Relaxed structures: Ge6Se5Te

Hydrostatic pressure was applied to Ge6Se5Te. The atoms and the lattice relaxed at each pressure.

Ge6Se5Te (C2/m), unstable to distortion according to a learned potential, relaxed in BEEF-vdW (VASP):
{"group": "C2/m", "cell": {"a": 13.592, "b": 4.118, "c": 11.794, "beta": 114.75}, "sites": [["Ge", "4i", 0.001, 0, 0.2599], ["Ge", "4i", 0.1646, 0.5, 0.5967], ["Ge", "4i", 0.1739, 0.5, 0.1067], ["Se", "2c", 0, 0, 0.5], ["Se", "4i", 0.155, 0.5, 0.816], ["Se", "4i", 0.1718, 0.5, 0.3256], ["Te", "2a", 0, 0, 0]]}

Ge6Se5Te (C2/m), unstable to distortion according to a learned potential, relaxed in MS2 (VASP):
{"group": "C2/m", "cell": {"a": 13.197, "b": 3.991, "c": 11.296, "beta": 115.11}, "sites": [["Ge", "4i", 0.002, 0, 0.2578], ["Ge", "4i", 0.1663, 0.5, 0.587], ["Ge", "4i", 0.1759, 0.5, 0.0949], ["Se", "2c", 0, 0, 0.5], ["Se", "4i", 0.1594, 0.5, 0.8268], ["Se", "4i", 0.1701, 0.5, 0.3325], ["Te", "2a", 0, 0, 0]]}

Ge6Se5Te (C2/m), unstable to distortion according to a learned potential, relaxed in BLYP (SIESTA):
{"group": "C2/m", "cell": {"a": 14.111, "b": 4.233, "c": 12.23, "beta": 115.13}, "sites": [["Ge", "4i", 0.0064, 0, 0.7381], ["Ge", "4i", 0.1668, 0.5, 0.5978], ["Ge", "4i", 0.1681, 0.5, 0.1091], ["Se", "2c", 0, 0, 0.5], ["Se", "4i", 0.1532, 0.5, 0.8114], ["Se", "4i", 0.1744, 0.5, 0.3241], ["Te", "2a", 0, 0, 0]]}

Ge6Se5Te (C2/m), at 2 GPa, relaxed in r2SCAN (VASP):
{"group": "C2/m", "cell": {"a": 13.141, "b": 3.986, "c": 11.318, "beta": 114.85}, "sites": [["Ge", "4i", 0.002, 0, 0.2586], ["Ge", "4i", 0.1654, 0.5, 0.5909], ["Ge", "4i", 0.1759, 0.5, 0.1008], ["Se", "2c", 0, 0, 0.5], ["Se", "4i", 0.1576, 0.5, 0.8216], ["Se", "4i", 0.1709, 0.5, 0.3298], ["Te", "2a", 0, 0, 0]]}

Ge6Se5Te (C2/m), at 2 GPa, relaxed in PBEsol (GPAW):
{"group": "C2/m", "cell": {"a": 13.03, "b": 3.933, "c": 11.124, "beta": 115.27}, "sites": [["Ge", "4i", 0.0032, 0, 0.2583], ["Ge", "4i", 0.1664, 0.5, 0.5835], ["Ge", "4i", 0.1771, 0.5, 0.0904], ["Se", "2c", 0, 0, 0.5], ["Se", "4i", 0.1593, 0.5, 0.829], ["Se", "4i", 0.1699, 0.5, 0.3341], ["Te", "2a", 0, 0, 0]]}

Ge6Se5Te (C2/m), at 2 GPa, relaxed in BEEF-vdW (VASP):
{"group": "C2/m", "cell": {"a": 13.385, "b": 4.058, "c": 11.545, "beta": 114.82}, "sites": [["Ge", "4i", 0.0021, 0, 0.2586], ["Ge", "4i", 0.1651, 0.5, 0.5928], ["Ge", "4i", 0.1757, 0.5, 0.1024], ["Se", "2c", 0, 0, 0.5], ["Se", "4i", 0.1574, 0.5, 0.821], ["Se", "4i", 0.171, 0.5, 0.3289], ["Te", "2a", 0, 0, 0]]}

Ge6Se5Te (C2/m), at 2 GPa, relaxed in MS2 (VASP):
{"group": "C2/m", "cell": {"a": 13.077, "b": 3.949, "c": 11.164, "beta": 115.25}, "sites": [["Ge", "4i", 0.0026, 0, 0.2578], ["Ge", "4i", 0.1665, 0.5, 0.584], ["Ge", "4i", 0.1762, 0.5, 0.0907], ["Se", "2c", 0, 0, 0.5], ["Se", "4i", 0.1596, 0.5, 0.8289], ["Se", "4i", 0.1698, 0.5, 0.3339], ["Te", "2a", 0, 0, 0]]}

Ge6Se5Te (C2/m), at 2 GPa, relaxed in BLYP (SIESTA):
{"group": "C2/m", "cell": {"a": 13.765, "b": 4.163, "c": 11.889, "beta": 114.93}, "sites": [["Ge", "4i", 0.0002, 0, 0.7417], ["Ge", "4i", 0.1654, 0.5, 0.5933], ["Ge", "4i", 0.1735, 0.5, 0.1043], ["Se", "2c", 0, 0, 0.5], ["Se", "4i", 0.1578, 0.5, 0.8188], ["Se", "4i", 0.171, 0.5, 0.3277], ["Te", "2a", 0, 0, 0]]}

Ge6Se5Te (C2/m), at 4 GPa, relaxed in r2SCAN (VASP):
{"group": "C2/m", "cell": {"a": 13.035, "b": 3.942, "c": 11.146, "beta": 115.18}, "sites": [["Ge", "4i", 0.0023, 0, 0.2582], ["Ge", "4i", 0.1664, 0.5, 0.5853], ["Ge", "4i", 0.1764, 0.5, 0.0932], ["Se", "2c", 0, 0, 0.5], ["Se", "4i", 0.1591, 0.5, 0.827], ["Se", "4i", 0.1703, 0.5, 0.3333], ["Te", "2a", 0, 0, 0]]}

Ge6Se5Te (C2/m), at 4 GPa, relaxed in PBEsol (GPAW):
{"group": "C2/m", "cell": {"a": 12.915, "b": 3.9, "c": 11.026, "beta": 115.28}, "sites": [["Ge", "4i", 0.0036, 0, 0.2584], ["Ge", "4i", 0.1662, 0.5, 0.5833], ["Ge", "4i", 0.1773, 0.5, 0.0902], ["Se", "2c", 0, 0, 0.5], ["Se", "4i", 0.159, 0.5, 0.829], ["Se", "4i", 0.17, 0.5, 0.3343], ["Te", "2a", 0, 0, 0]]}

Ge6Se5Te (C2/m), at 4 GPa, relaxed in BEEF-vdW (VASP):
{"group": "C2/m", "cell": {"a": 13.25, "b": 4.008, "c": 11.349, "beta": 115.08}, "sites": [["Ge", "4i", 0.003, 0, 0.2582], ["Ge", "4i", 0.1659, 0.5, 0.5878], ["Ge", "4i", 0.1767, 0.5, 0.0958], ["Se", "2c", 0, 0, 0.5], ["Se", "4i", 0.1588, 0.5, 0.8259], ["Se", "4i", 0.1706, 0.5, 0.3321], ["Te", "2a", 0, 0, 0]]}

Ge6Se5Te (C2/m), at 4 GPa, relaxed in MS2 (VASP):
{"group": "C2/m", "cell": {"a": 12.966, "b": 3.914, "c": 11.066, "beta": 115.29}, "sites": [["Ge", "4i", 0.0031, 0, 0.2579], ["Ge", "4i", 0.1664, 0.5, 0.5834], ["Ge", "4i", 0.1765, 0.5, 0.0898], ["Se", "2c", 0, 0, 0.5], ["Se", "4i", 0.1593, 0.5, 0.8291], ["Se", "4i", 0.1698, 0.5, 0.3341], ["Te", "2a", 0, 0, 0]]}

Ge6Se5Te (C2/m), at 4 GPa, relaxed in BLYP (SIESTA):
{"group": "C2/m", "cell": {"a": 13.586, "b": 4.11, "c": 11.647, "beta": 115.04}, "sites": [["Ge", "4i", 0.0013, 0, 0.258], ["Ge", "4i", 0.166, 0.5, 0.5885], ["Ge", "4i", 0.1754, 0.5, 0.098], ["Se", "2c", 0, 0, 0.5], ["Se", "4i", 0.1594, 0.5, 0.8247], ["Se", "4i", 0.1709, 0.5, 0.3316], ["Te", "2a", 0, 0, 0]]}

Ge6Se5Te (C2/m), at 8 GPa, relaxed in r2SCAN (VASP):
{"group": "C2/m", "cell": {"a": 12.828, "b": 3.887, "c": 10.961, "beta": 115.34}, "sites": [["Ge", "4i", 0.0032, 0, 0.2583], ["Ge", "4i", 0.1663, 0.5, 0.5834], ["Ge", "4i", 0.1769, 0.5, 0.0903], ["Se", "2c", 0, 0, 0.5], ["Se", "4i", 0.159, 0.5, 0.8285], ["Se", "4i", 0.1702, 0.5, 0.3343], ["Te", "2a", 0, 0, 0]]}

Ge6Se5Te (C2/m), at 8 GPa, relaxed in PBEsol (GPAW):
{"group": "C2/m", "cell": {"a": 12.728, "b": 3.844, "c": 10.864, "beta": 115.32}, "sites": [["Ge", "4i", 0.0043, 0, 0.2587], ["Ge", "4i", 0.166, 0.5, 0.5829], ["Ge", "4i", 0.1778, 0.5, 0.0895], ["Se", "2c", 0, 0, 0.5], ["Se", "4i", 0.1584, 0.5, 0.8289], ["Se", "4i", 0.1702, 0.5, 0.3345], ["Te", "2a", 0, 0, 0]]}

Ge6Se5Te (C2/m), at 8 GPa, relaxed in BEEF-vdW (VASP):
{"group": "C2/m", "cell": {"a": 13.027, "b": 3.931, "c": 11.116, "beta": 115.28}, "sites": [["Ge", "4i", 0.0034, 0, 0.2581], ["Ge", "4i", 0.1664, 0.5, 0.5834], ["Ge", "4i", 0.1767, 0.5, 0.0897], ["Se", "2c", 0, 0, 0.5], ["Se", "4i", 0.1592, 0.5, 0.829], ["Se", "4i", 0.17, 0.5, 0.3341], ["Te", "2a", 0, 0, 0]]}

Ge6Se5Te (C2/m), at 8 GPa, relaxed in MS2 (VASP):
{"group": "C2/m", "cell": {"a": 12.772, "b": 3.856, "c": 10.898, "beta": 115.34}, "sites": [["Ge", "4i", 0.0039, 0, 0.2582], ["Ge", "4i", 0.1661, 0.5, 0.5829], ["Ge", "4i", 0.1771, 0.5, 0.0892], ["Se", "2c", 0, 0, 0.5], ["Se", "4i", 0.1587, 0.5, 0.829], ["Se", "4i", 0.17, 0.5, 0.3343], ["Te", "2a", 0, 0, 0]]}

Ge6Se5Te (C2/m), at 8 GPa, relaxed in BLYP (SIESTA):
{"group": "C2/m", "cell": {"a": 13.348, "b": 4.025, "c": 11.39, "beta": 115.24}, "sites": [["Ge", "4i", 0.0023, 0, 0.2575], ["Ge", "4i", 0.1666, 0.5, 0.5837], ["Ge", "4i", 0.1759, 0.5, 0.0905], ["Se", "2c", 0, 0, 0.5], ["Se", "4i", 0.1602, 0.5, 0.8289], ["Se", "4i", 0.1702, 0.5, 0.3342], ["Te", "2a", 0, 0, 0]]}
